TmFe2C2 (Fddd)

The starting structure is that of NdOs2B2 (Fddd), with Nd replaced by Tm, Os replaced by Fe, and B replaced by C.

Method
VASP relaxed the atoms and the lattice in PBE, with PBE PAW potentials (C, Fe_pv, Tm_3), a 520 eV cutoff, Gaussian smearing of 0.1 eV and 6×6×6 k-points along the computed cell's own vectors. The spins are collinear and spin–orbit coupling is left out, so no moment has an orbital part. An atom's moment is the part within a sphere round it, so the atoms' moments needn't add up to the cell's.

Computing times, on virtual CPUs of a shared server
Method | k-points | Work | Runs | Total CPU time
PBE (VASP) | 6×6×6 | 1 cell of 10 atoms, relaxed | 5 | 2.5 h
A total includes any relaxation, mostly from another method's geometry, and further runs for band edges, spin states, other properties or references, whose cells and meshes can differ.

The 4f electrons of Tm are frozen in the core, as in Tm³⁺, so no computed moment includes theirs. By Hund's rules the free ion has 7 μB, from spin and orbit together, and a crystal's field can lower that. The PBE formation energy is against the pure elements, each relaxed by the same method, and has no fitted corrections. In a test on known compounds, such values lay typically 0.05 eV per atom from measured enthalpies, and over 0.18 in one case of ten. It doesn't show whether the crystal is stable against other compounds.

Results
Property | Method and value
Net spin moment of the 10-atom cell, without the 4f electrons of Tm | PBE gives 0.00 μB
Formation energy | PBE gives −0.286 eV/atom
Volume | PBE gives 11.01 Å³ per atom

In PBE the state given has no atom with a moment of 0.1 μB or more, and no gap or one of under 0.1 eV. Its spins started with sizes of 3 μB on Fe. The crystal was first relaxed from a start with parallel spins, and two other patterns of signs were then tried at that geometry. Both ended with much the same moments as the first. An order that wasn't tried may lie lower. The relaxation kept the symmetry of the atoms and their starting spins. Any distortions of under 0.02 Å were then averaged out.

Structure
The crystal is orthorhombic, Fddd (No. 70, origin choice 1), with a = 5.938 Å, b = 8.328 Å, c = 8.904 Å. These and the sites are of the conventional cell, and the computed one has 10 atoms.

Element | Site | Position | Spin moment in PBE, without the 4f electrons of Tm (μB)
C | 16f | 0, 0.3101, 0 | 0.00
Fe | 16g | 0, 0, 0.3655 | 0.00
Tm | 8a | 0, 0, 0 | 0.00